Crystal record: NaH2I (Pmmn)

NaH2I was derived from CsH2I (Pmmn) by replacing Cs by Na.

How was it computed?
The geometry is from r2SCAN (our DFT code, 500 eV cutoff) under symmetry constraints. Values from PBEsol (Quantum ESPRESSO) follow a separate relaxation.

Computing times, on virtual CPUs of a shared AMD EPYC server
Method | k-points | One run
r2SCAN (our DFT code) | 6×6×4 | 48 s on 1 CPU
PBEsol (Quantum ESPRESSO) | 6×6×4 | not given
r2SCAN+D3(BJ) (our DFT code) | 6×6×4 | 33 s on 1 CPU
DSH (VASP) | 3×3×2 | not given
HSE06 (VASP) | 3×3×2 | not given
HSE06+BSE (VASP) | 7×7×5 | not given
One run is the wall time to compute the 8-atom cell from scratch, at fixed geometry with those k-points, plus any analysis of its bands, orbitals and charges, which differs between methods. One run of DSH (VASP) leaves out the run for its permittivity. The time of a method with +BSE in its name includes its semilocal bands and screening, but not the run whose gap it borrows.

An atom moved by 1.1 Å as the cell relaxed, so its bonds may not be those that it was built with. The cell's proportions changed by 62% as it relaxed. Relaxed with PBEsol (our DFT code) in place of PBEsol (Quantum ESPRESSO), this cell has proportions that differ by 3%, so its geometry is uncertain. Spin-orbit coupling is left out of the properties listed below, though the crystal holds I. The formation energy's elemental references include the I2 molecule.

Where are the atoms?
The crystal is orthorhombic (Pmmn). Its primitive cell in JSON:
{"lattice_angstrom": [[-4.4666, 0.0, 0.0], [0.0, -4.4873, 0.0], [0.0, 0.0, 10.5606]], "species": ["H", "H", "H", "H", "I", "I", "Na", "Na"], "fractional": [[0.0, 0.4173, 0.5281], [0.5, 0.0827, 0.4719], [0.0, 0.5827, 0.5281], [0.5, 0.9173, 0.4719], [0.0, 0.0, 0.8356], [0.5, 0.5, 0.1644], [0.0, 0.0, 0.1359], [0.5, 0.5, 0.8641]]}

What is known of its stability?
At 0 K, r2SCAN finds it unstable, with imaginary vibration at the zone centre (down to 99i cm⁻¹).

What does the calculation predict?
Property | r2SCAN | PBEsol
Band gap (eV) | 4.72 | 3.98
Formation energy (eV/atom) | −0.765 | −0.688
Volume per atom (Å³) | 26.46 | 25.05
Harmonic-mean electron mass (m_e) | 0.410 | 0.385

In r2SCAN the gap is nearly direct; the valence edge is mainly I p; the conduction edge is mainly Na s and I s. In our DFT code, PBEsol gives a volume per atom of 25.73 Å³ (while in Quantum ESPRESSO it gives 25.05 Å³). The hybrid DSH in the program VASP disagrees on the band gap, giving 7.17 eV. The machine-learned potential MACE-MPA-0 disagrees on the volume per atom, giving 28.89 Å³. Excitons were added by the Bethe-Salpeter equation (HSE06+BSE, in VASP), on PBEsol bands moved rigidly to the gap of HSE06. In tests, such excitons' binding energies lay up to 35% above those of published calculations. The ions are held still. In a polar crystal their screening weakens the real binding, at times severalfold if it is well under 1 eV. The equation's k-mesh and limited bands can put its refractive index 5% off, or 10% near the absorption edge. HSE06's gap is often 1 to 3 eV too narrow in a wide-gap crystal, and about 1 eV in a thin film, which puts the excitons too low by as much, and an index up to 15% too high. In HSE06+BSE, the lowest direct exciton's binding energy is 0.98 eV, the lowest bright exciton's energy is 4.05 eV and the mean refractive index at 589 nm is 1.80. The binding energy counts from the smallest direct gap, and that exciton is bright.